Relaxed structures: WSi2

In WSi2, one Si atom in 18 was replaced by Ni or Sn. All runs used one cell of 27 atoms, in which the atoms and the lattice relaxed.

Ni substituting for Si in WSi2 (I4/mmm), 1 in 18, relaxed in PBE (VASP):
{"group": "I4mm", "cell": {"a": 9.638, "c": 7.944}, "sites": [["Ni", "2a", 0, 0, 0.6602], ["Si", "2a", 0, 0, 0.983], ["Si", "8c", 0.1569, 0.1569, 0.5049], ["Si", "8c", 0.1676, 0.1676, 0.1658], ["Si", "8d", 0, 0.3298, 0.6688], ["Si", "8d", 0, 0.3337, 0.9999], ["W", "2a", 0, 0, 0.3196], ["W", "8c", 0.1703, 0.1703, 0.8365], ["W", "8d", 0, 0.3337, 0.3335]]}

Sn substituting for Si in WSi2 (I4/mmm), 1 in 18, relaxed in PBE (VASP):
{"group": "I4mm", "cell": {"a": 9.767, "c": 7.945}, "sites": [["Si", "2a", 0, 0, 0.0017], ["Si", "8c", 0.1663, 0.1663, 0.1679], ["Si", "8c", 0.1714, 0.1714, 0.4949], ["Si", "8d", 0, 0.3334, 0.6695], ["Si", "8d", 0, 0.3344, 0.9997], ["Sn", "2a", 0, 0, 0.6615], ["W", "2a", 0, 0, 0.3222], ["W", "8c", 0.1702, 0.1702, 0.8376], ["W", "8d", 0, 0.3339, 0.334]]}
